Computed properties of Li2BiNbO6 (Amm2)

This crystal was modelled from Li2TaNbO6 (Amm2; itself made from LiTaO3 by substitution) by replacing Ta by Bi.

Structure relaxed by PBEsol in the program VASP. Also run on that structure: the hybrid r2SCAN0 (VASP) and r2SCAN (GPAW). Relaxed separately: the machine-learned potential SevenNet-0.

Computing times, on virtual CPUs of a shared server
Method | k-points | One run
PBEsol (VASP) | 5×5×5 | not given
r2SCAN (GPAW) | 5×5×5 | 6.8 min on 2 CPUs
r2SCAN0 (VASP) | 3×3×3 | not given
SevenNet-0 | n/a | under 1 s on 1 CPU
One run is the wall time to compute the 10-atom cell from scratch, at fixed geometry with those k-points, plus any analysis of its bands, orbitals and charges, which differs between methods.

Spin-orbit coupling is left out of the properties listed below, though the crystal holds Bi.

Band gap (eV): PBEsol gives 0.37, r2SCAN0 gives 2.92, r2SCAN gives 0.91
Formation energy (eV/atom): PBEsol gives −1.746
Volume per atom (Å³): PBEsol gives 14.87, SevenNet-0 gives 15.55
Harmonic-mean hole mass (m_e): r2SCAN gives 3.38

In PBEsol the gap is indirect; the valence edge is mainly O p; the conduction edge is mainly O p, Nb d and Bi s.

At 0 K, SevenNet-0 finds it unstable, with imaginary vibration at the zone centre (down to 66i cm⁻¹).

data_Li2BiNbO6
_symmetry_space_group_name_H-M 'Amm2'
_symmetry_Int_Tables_number 38
_cell_length_a 5.833
_cell_length_b 6.688
_cell_length_c 7.622
_cell_angle_alpha 90
_cell_angle_beta 90
_cell_angle_gamma 90
loop_
_atom_site_label
_atom_site_fract_x
_atom_site_fract_y
_atom_site_fract_z
Li1 0.2441 0 0.4991
O1 0.5 0 0.338
O2 0 0 0.682
O3 0.2364 0.3065 0.496
Nb1 0 0 0.9152
Bi1 0.5 0 0.0824

Li has 4 O at 1.93 to 2.05 Å; Nb has 5 O at 1.78 to 1.99 Å; Bi has 5 O at 1.95 to 2.11 Å.